Relaxed structures: Ca3Ru4Ga4

One point defect at a time was put into Ca3Ru4Ga4: Ca vacancy; Ca-on-Ru antisite. The perfect cell has 33 atoms. Its lattice was held, and the atoms relaxed.

Ca3Ru4Ga4 (I-43m), relaxed in r2SCAN:
{"group": "I-43m", "cell": {"a": 7.625}, "sites": [["Ca", "6b", 0, 0, 0.5], ["Ga", "8c", 0.1956, 0.1956, 0.8044], ["Ru", "8c", 0.1218, 0.1218, 0.1218]]}

Ca3Ru4Ga4 (I-43m), relaxed in PBEsol:
{"group": "I-43m", "cell": {"a": 7.59}, "sites": [["Ca", "6b", 0, 0, 0.5], ["Ga", "8c", 0.1962, 0.1962, 0.8038], ["Ru", "8c", 0.1212, 0.1212, 0.1212]]}

A neutral Ca vacancy in Ca3Ru4Ga4 (I-43m), 33-atom cell, relaxed in r2SCAN:
{"group": "C2", "cell": {"a": 24.112, "b": 7.625, "c": 7.625, "beta": 108.43}, "sites": [["Ca", "2a", 0, 0.5001, 0], ["Ca", "2b", 0, 0.4994, 0.5], ["Ca", "4c", 0.1516, 0.0001, 0.6524], ["Ca", "4c", 0.1659, 0.9997, 0.1668], ["Ca", "4c", 0.174, 0.4998, 0.1741], ["Ga", "4c", 0.0617, 0.8089, 0.273], ["Ga", "4c", 0.062, 0.1914, 0.8519], ["Ga", "4c", 0.1017, 0.6867, 0.8085], ["Ga", "4c", 0.1018, 0.3131, 0.3952], ["Ga", "4c", 0.2313, 0.7041, 0.5412], ["Ga", "4c", 0.2315, 0.2963, 0.9214], ["Ru", "4c", 0.041, 0.121, 0.1602], ["Ru", "4c", 0.0411, 0.8791, 0.9224], ["Ru", "4c", 0.1262, 0.6223, 0.5065], ["Ru", "4c", 0.1263, 0.3778, 0.7462], ["Ru", "4c", 0.2073, 0.3793, 0.5856], ["Ru", "4c", 0.2073, 0.6207, 0.829]]}

A neutral Ca-on-Ru antisite in Ca3Ru4Ga4 (I-43m), 33-atom cell, relaxed in r2SCAN:
33
Lattice="0 0 7.6248 -7.6248 0 0 3.8124 -11.4371 3.8124" pbc="T T T"
Ru -6.646 -0.976 0.952
Ga -1.396 -1.725 1.396
Ga -2.315 -5.12 2.315
Ga -5.318 -2.325 2.384
Ru -4.75 -4.717 2.903
Ru -2.907 -2.801 2.907
Ca -3.614 -7.482 3.614
Ca -0.002 -3.85 3.834
Ca -7.338 -0.242 3.783
Ca -0.003 -7.587 3.91
Ca 2.857 -10.319 4.768
Ru -2.903 -4.717 4.75
Ru -4.804 -2.868 4.804
Ga -1.939 -10.071 5.157
Ga -5.307 -5.344 5.307
Ga -2.384 -2.325 5.318
Ga -1.568 -6.104 6.206
Ga -6.198 -1.559 6.198
Ga 1.232 -8.958 6.392
Ru -0.952 -0.976 6.646
Ru -1.12 -8.507 6.769
Ru 0.856 -6.595 6.769
Ca -3.783 -0.242 7.338
Ca 0.039 -11.421 7.586
Ca -3.91 -7.587 7.628
Ca -3.834 -3.85 7.627
Ca 0.04 -3.892 7.585
Ru 0.855 -8.507 8.745
Ru -1.029 -6.608 8.654
Ga -1.543 -9.015 9.168
Ga 1.419 -6.104 9.193
Ga 2.468 -10.071 9.564
Ru -2.825 -10.531 10.45

A neutral Ca-on-Ru antisite in Ca3Ru4Ga4 (I-43m), 33-atom cell, relaxed in PBEsol:
33
Lattice="0 0 7.5896 -7.5896 0 0 3.7948 -11.3844 3.7948" pbc="T T T"
Ru -6.624 -0.96 0.936
Ga -1.393 -1.708 1.393
Ga -2.282 -5.062 2.282
Ga -5.309 -2.313 2.365
Ru -4.714 -4.69 2.886
Ru -2.905 -2.771 2.905
Ca -3.562 -7.426 3.562
Ca 0.003 -3.838 3.823
Ca -7.342 -0.253 3.753
Ca 0.017 -7.554 3.902
Ca 2.861 -10.225 4.729
Ru -2.886 -4.69 4.714
Ru -4.776 -2.876 4.776
Ga -1.912 -10.024 5.141
Ga -5.278 -5.352 5.278
Ga -2.365 -2.313 5.309
Ga -1.557 -6.059 6.172
Ga -6.156 -1.555 6.156
Ga 1.209 -8.989 6.38
Ru -0.936 -0.96 6.624
Ru 0.85 -6.601 6.739
Ru -1.12 -8.455 6.757
Ca -3.753 -0.253 7.342
Ca 0.045 -3.867 7.544
Ca -0.005 -11.381 7.595
Ca -3.902 -7.554 7.572
Ca -3.823 -3.838 7.586
Ru -1.018 -6.579 8.608
Ru 0.833 -8.455 8.709
Ga -1.553 -8.973 9.143
Ga 1.418 -6.059 9.146
Ga 2.449 -10.024 9.502
Ru -2.821 -10.494 10.411
